Relaxed structures: CO

In CO, every O atom was replaced by S or Se. Each began in the structure of CO, and the atoms and the lattice relaxed within its symmetry.

CO (P213), relaxed in HSE06+D3 (VASP):
{"group": "P2_13", "cell": {"a": 5.607}, "sites": [["C", "4a", 0.2153, 0.7153, 0.7847], ["O", "4a", 0.1682, 0.1682, 0.1682]]}

CO (P213), relaxed in r2SCAN+D3(BJ) (VASP):
{"group": "P2_13", "cell": {"a": 5.416}, "sites": [["C", "4a", 0.212, 0.712, 0.788], ["O", "4a", 0.167, 0.167, 0.167]]}

CO (P213), relaxed in PBEsol+D3 (GPAW):
{"group": "P2_13", "cell": {"a": 5.398}, "sites": [["C", "4a", 0.2106, 0.7106, 0.7894], ["O", "4a", 0.1679, 0.1679, 0.1679]]}

CO (P213), relaxed in BEEF-vdW (VASP):
{"group": "P2_13", "cell": {"a": 5.659}, "sites": [["C", "4a", 0.2145, 0.7145, 0.7855], ["O", "4a", 0.169, 0.169, 0.169]]}

CO (P213), relaxed in r2SCAN+rVV10 (VASP):
{"group": "P2_13", "cell": {"a": 5.324}, "sites": [["C", "4a", 0.2122, 0.7122, 0.7878], ["O", "4a", 0.1647, 0.1647, 0.1647]]}

CO (P213), relaxed in LDA (SIESTA):
{"group": "P2_13", "cell": {"a": 4.897}, "sites": [["C", "4a", 0.2126, 0.7126, 0.7874], ["O", "4a", 0.1518, 0.1518, 0.1518]]}

CSe (P213), unstable to distortion according to a learned potential, relaxed in HSE06+D3 (VASP) (doubtful: two programs disagree under rev-vdW-DF2):
{"group": "P2_13", "cell": {"a": 6.644}, "sites": [["C", "4a", 0.0789, 0.5789, 0.9211], ["Se", "4a", 0.2231, 0.7231, 0.7769]]}

CSe (P213), unstable to distortion according to a learned potential, relaxed in r2SCAN+D3(BJ) (VASP) (doubtful: two programs disagree under rev-vdW-DF2):
{"group": "P2_13", "cell": {"a": 6.166}, "sites": [["C", "4a", 0.0605, 0.5605, 0.9395], ["Se", "4a", 0.2175, 0.7176, 0.7824]]}

CSe (P213), unstable to distortion according to a learned potential, relaxed in PBEsol+D3 (GPAW):
{"group": "P2_13", "cell": {"a": 5.1}, "sites": [["C", "4a", 0.0352, 0.5352, 0.9648], ["Se", "4a", 0.2411, 0.7411, 0.7589]]}

CSe (P213), unstable to distortion according to a learned potential, relaxed in r2SCAN+rVV10 (VASP):
{"group": "P2_13", "cell": {"a": 6.1}, "sites": [["C", "4a", 0.0589, 0.5589, 0.9411], ["Se", "4a", 0.2179, 0.7179, 0.7821]]}

CSe (P213), unstable to distortion according to a learned potential, relaxed in LDA (SIESTA):
{"group": "P2_13", "cell": {"a": 5.203}, "sites": [["C", "4a", 0.0332, 0.5332, 0.9668], ["Se", "4a", 0.2368, 0.7368, 0.7632]]}
